Tetragonal LaVMnP2 from first principles

This crystal was derived from SrVMnP2 (I-4m2) by replacing Sr by La.

Method
VASP relaxed the cell in PBEsol, with PBE PAW potentials (P, V_sv, Mn_pv, La), a 520 eV cutoff, Gaussian smearing of 0.1 eV. A copy was also relaxed with the machine-learned potential PET-OMat-S.

Computing times, on virtual CPUs of a shared AMD EPYC server
Method | k-points | One run
PBEsol (VASP) | 10×10×10 | not given
SCAN+rVV10 (VASP) | 10×10×10 | not given
r2SCAN (our DFT code) | 10×10×10 | 98 s on 1 CPU
HSE06 (VASP) | 8×8×8 | not given
RPA@PBEsol (VASP) | n/a | not given
PET-OMat-S | n/a | under 1 s on 1 CPU
PBEsol+DMFT (w2dynamics) | 12×12×12 | not given
One run is the wall time to compute the 5-atom cell from scratch, at fixed geometry with those k-points, plus any analysis of its bands, orbitals and charges, which differs between methods. HSE06 (VASP) takes its exact exchange from every second k-point along each axis. The RPA's time for a cell covers about twenty starts of its program, on the primitive cell and several k-meshes, which count as one run. DMFT's k-points and times are for primitive cells, which can have fewer atoms, and one run covers its bands and all the iterations of its loop.

The formation energy's elemental references include antiferromagnetic fcc Mn and orthorhombic P. The anisotropy is the energy with the spins across an axis, as a mean over such directions, less that with them along it. Here that axis is the crystal's main axis of symmetry. It is the spin-orbit part alone, with no dipolar or shape energy, for a perfectly ordered crystal at 0 K, from the magnetic force theorem on a finer k-mesh than the one listed (in the first method, 17×17×17). In tests on 17 metals, PBEsol gave the measured sign for 16, but came within a factor of two for only 10. Bulk LaVMnP2 was computed with parallel spins. At its relaxed geometry under PBEsol, one antiparallel start ends within 15 meV per magnetic atom, so the true order is left open.

Structure
The crystal is tetragonal (I-4m2). Its primitive cell in POSCAR format:
LaVMnP2
1.0
0 -3.7414 0
-3.7414 0 0
1.8707 -1.8707 -5.9474
P V Mn La
2 1 1 1
Direct
0.366 0.634 0.268
0.634 0.366 0.732
0.25 0.25 0.5
0.75 0.75 0.5
0 0 0

Properties
Property | PBEsol | PET-OMat-S
Formation energy (eV/atom) | −1.001 | −0.972
Spin moment per atom (μB) | 0.24 | n/a
Volume per atom (Å³) | 16.65 | 17.50
Magnetocrystalline anisotropy (positive for an easy axis), in meV/atom | 0.040 | n/a

It has no band gap in PBEsol, and the states at the Fermi level are mainly V d and Mn d. The hybrid HSE06 in our DFT code has no result, as its electronic state failed the program's own checks. The hybrid HSE12s in our DFT code has no result, as its electronic state failed the program's own checks. Dynamical mean-field theory (PBEsol+DMFT in w2dynamics; U = 6 eV and J = 0.76 eV on Mn d; U = 4.9 eV and J = 0.64 eV on V d; a static U of 2 eV on P p; no 4f states) describes the paramagnet at 600 K. Such results depend on U and J, and some true Mott insulators stay metals. The paramagnet is a metal whose quasiparticles are damped, so its mass enhancement is rough. It has a mass enhancement of 2.4 and unscreened d moments of up to 1.5 μB.

Stability
At 0 K, rVV10 in our DFT code finds no imaginary vibration at the zone centre. The RPA's numerical error is about 5 meV per atom in a crystal with a clear gap and 15 in one without (40 in a magnetic metal), or at times three times that, so it doesn't resolve smaller differences. Its formation energies count from magnetic elements whose own energies can be 0.1 to 0.2 eV per atom off. In RPA@PBEsol (VASP), at the PBEsol geometry and so with some strain energy, this crystal's formation energy from the elements is −0.969 eV/atom.